Crystal record: TaW2Co2 (I4/mmm)

TaW2Co2 was modelled from TaW2Mo2 (I4/mmm; itself made from Mo by substitution) by replacing Mo by Co.

Method
Quantum ESPRESSO relaxed the cell in PBE, with SPMS 1.0 norm-conserving PBE pseudopotentials, cutoffs of 70 Ry for the orbitals and 280 Ry for the density, and Gaussian smearing of 0.1 eV. A copy was also relaxed with the machine-learned potential MACE-MPA-0 and LDA (VASP).

Computing times, on virtual CPUs of a shared server
Method | k-points | One run
PBE (Quantum ESPRESSO) | 11×11×11 | 2.2 min on 8 CPUs
LDA (VASP) | 11×11×11 | not given
MACE-MPA-0 | n/a | under 1 s on 1 CPU
One run is the wall time to compute the 5-atom cell from scratch, at fixed geometry with those k-points, plus any analysis of its bands, orbitals and charges, which differs between methods.

The density of states is a broadened average over interpolated bands, and can be 20% or more from the value at the Fermi level itself. The properties listed below are for a state with no moment on Co.

Structure
The crystal is tetragonal (I4/mmm). Its primitive cell in extended XYZ format, in Å:
5
Lattice="0 -3.143 0 -3.143 0 0 1.5715 -1.5715 -7.2462" pbc="T T T"
Co 0 -3.143 -2.929
Co -1.572 -1.572 -4.317
Ta 0 0 0
W 0 -3.143 -5.527
W -1.572 -1.572 -1.719

Properties
Formation energy (eV/atom): PBE gives 0.088, MACE-MPA-0 gives 0.090, LDA gives 0.043
Volume per atom (Å³): PBE gives 14.32, MACE-MPA-0 gives 14.24, LDA gives 13.57
Bulk modulus (GPa): MACE-MPA-0 gives 253
Density of states at E_F (states/eV per atom): PBE gives 1.14, LDA gives 1.06

It has no band gap in PBE, and the states at the Fermi level are mainly Co d and W d.

Stability
At 0 K, MACE-MPA-0 finds it unstable, with imaginary vibration in a supercell of 80 atoms (down to 51i cm⁻¹). In PBE it is unstable against its elements.